ScBSe3 (R-3c)

This crystal was modelled from ScBO3 (R-3c) by replacing O by Se.

Method
VASP relaxed the cell in PBEsol, with PBE PAW potentials (B, Sc_sv, Se), a 520 eV cutoff, Gaussian smearing of 0.02 eV. A copy was also relaxed with the machine-learned potential PET-MAD-S 1.6.

Computing times, on virtual CPUs of a shared Intel Xeon server
Method | k-points | One run
PBEsol (VASP) | 5×5×5 | 2.4 min on 1 CPU
LAK (VASP) | 5×5×5 | 12 min on 1 CPU
PET-MAD-S 1.6 | n/a | under 1 s on 1 CPU
One run is the wall time to compute the 10-atom cell from scratch, at fixed geometry with those k-points, plus any analysis of its bands, orbitals and charges, which differs between methods.

For the thermal conductivity, force constants were fitted to randomly displaced supercells, with k-meshes of their own, for the phonons' Boltzmann equation with three-phonon, four-phonon and isotope scattering. The crystal is perfect, ordered and at its 0 K volume, and conduction by electrons is left out. With PBEsol, half of 51 measured crystals came within a fifth and nine in ten within a factor of 1.7, not counting the softest and most anharmonic, for which no value is given. Heat that tunnels between modes is added, by Wigner's formula. A random alloy can conduct several times less than an ordered one. A learned potential lacks long-range dipole forces, and is typically 10 to 25% from DFT.

Structure
The crystal is trigonal (R-3c). Its primitive cell in POSCAR format:
ScBSe3
1.0
3.1305 1.8074 6.429
-3.1305 1.8074 6.429
0 -3.6148 6.429
B Se Sc
2 6 2
Direct
0.75 0.75 0.75
0.25 0.25 0.25
0.75 0.0612 0.4388
0.4388 0.75 0.0612
0.9388 0.5612 0.25
0.25 0.9388 0.5612
0.5612 0.25 0.9388
0.0612 0.4388 0.75
0.5 0.5 0.5
0 0 0

Properties
Band gap (eV): PBEsol gives 0.83
Formation energy (eV/atom): PBEsol gives −0.761
Volume per atom (Å³): PBEsol gives 21.83, PET-MAD-S 1.6 gives 22.49
Mean lattice thermal conductivity at 300 K (W/(m K)): PBEsol gives 2.47, PET-MAD-S 1.6 gives 4.73

In PBEsol the gap is indirect; the valence edge is mainly Se p; the conduction edge is mainly Sc d. LAK in the program VASP disagrees on the band gap, giving 1.38 eV.

Stability
At 0 K, PBEsol finds no imaginary vibration at the zone centre.